TaNbRe4Mo2 (P-4m2)

This crystal was built from TaNbW4Mo2 (P-4m2) by replacing W by Re.

Method
We optimised the atoms and lattice with plane-wave r2SCAN in VASP, keeping the symmetry. For comparison we relaxed it with PBEsol (Quantum ESPRESSO) and the machine-learned potential PET-OMat-S.

Computing times, on virtual CPUs of a shared AMD EPYC server
Method | k-points | One run
r2SCAN (VASP) | 9×9×6 | not given
r2SCAN (GPAW) | 9×9×6 | 7 min on 8 CPUs
PBEsol (Quantum ESPRESSO) | 9×9×6 | not given
SCAN (VASP) | 9×9×6 | not given
OFR2 (VASP) | 9×9×6 | not given
PET-OMat-S | n/a | under 1 s on 1 CPU
One run is the wall time to compute the 8-atom cell from scratch, at fixed geometry with those k-points, plus any analysis of its bands, orbitals and charges, which differs between methods.

The density of states is a broadened average over interpolated bands, and can be 20% or more from the value at the Fermi level itself.

Properties
Formation energy (eV/atom): r2SCAN gives −0.104, PBEsol gives −0.060, PET-OMat-S gives −0.052
Volume per atom (Å³): r2SCAN gives 15.66, PBEsol gives 15.38, PET-OMat-S gives 15.91
Bulk modulus (GPa): PET-OMat-S gives 272
Density of states at E_F (states/eV per atom): r2SCAN gives 0.78, PBEsol gives 0.81

It has no band gap in r2SCAN, and the states at the Fermi level are mainly Re d and Mo d.

Stability
At 0 K, PET-OMat-S finds no imaginary vibration in a supercell of 64 atoms.

Structure
Tetragonal, P-4m2 (No. 115), with a = 4.458 Å, c = 6.304 Å
Nb 1c (1/2, 1/2, 1/2)
Mo 2g (1/2, 0, 0.251)
Ta 1a (0, 0, 0)
Re 1b (1/2, 1/2, 0), 1d (0, 0, 1/2), 2g (0, 1/2, 0.249)